Computed properties of Sc8Pd4AgHgIn2 (P2/m)

This crystal was modelled from Sc4Pd2AgIn (R-3m) by replacing 50% of the Ag by Hg in an ordered pattern.

Method
PBEsol: plane-wave DFT (VASP), gave the structure
HSE06: hybrid DFT (VASP), at the PBEsol geometry
SevenNet-l3i5: machine-learned potential, relaxed for itself
r2SCAN: meta-GGA DFT (VASP), relaxed for itself

Computing times, on virtual CPUs of a shared Intel Xeon server
Method | k-points | One run
PBEsol (VASP) | 7×4×4 | 3.3 min on 6 CPUs
r2SCAN (VASP) | 7×4×4 | 2.6 min on 16 CPUs
HSE06 (VASP) | 6×4×4 | 55 min on 16 CPUs
SevenNet-l3i5 | n/a | under 1 s on 1 CPU
One run is the wall time to compute the 16-atom cell from scratch, at fixed geometry with those k-points, plus any analysis of its bands, orbitals and charges, which differs between methods. HSE06 (VASP) takes its exact exchange from every second k-point along each axis.

HSE06 tends to make a metal's bands too wide and its moments too large, so a GGA is often nearer to measurement. The density of states is a broadened average over interpolated bands, and can be 20% or more from the value at the Fermi level itself.

Properties
Formation energy (eV/atom): PBEsol gives −0.640, SevenNet-l3i5 gives −0.614, r2SCAN gives −0.672
Volume per atom (Å³): PBEsol gives 19.17, SevenNet-l3i5 gives 20.11, r2SCAN gives 19.75
Bulk modulus (GPa): SevenNet-l3i5 gives 83
Density of states within 0.4 eV of E_F (states/eV per atom): PBEsol gives 0.84, HSE06 gives 0.50, r2SCAN gives 0.71

It has no band gap in PBEsol. It has none in HSE06 either.

Stability
At 0 K, SevenNet-l3i5 finds it unstable, with imaginary vibration at the zone centre (down to 44i cm⁻¹).

Structure
The crystal is monoclinic (P2/m). Its primitive cell in fractional coordinates:
a, b, c = 4.751, 8.275, 8.291 Å; α, β, γ = 109.79°, 90°, 90°
Sc 0 0.8764 0.6314
Sc 0.5 0.3793 0.6362
Sc 0.5 0.6207 0.3638
Sc 0 0.1236 0.3686
Sc 0.5 0.1312 0.8814
Sc 0 0.624 0.8816
Sc 0 0.376 0.1184
Sc 0.5 0.8688 0.1186
Pd 0 0.7557 0.265
Pd 0.5 0.2561 0.269
Pd 0.5 0.7439 0.731
Pd 0 0.2443 0.735
Hg 0 0 0
Ag 0.5 0.5 0
In 0 0.5 0.5
In 0.5 0 0.5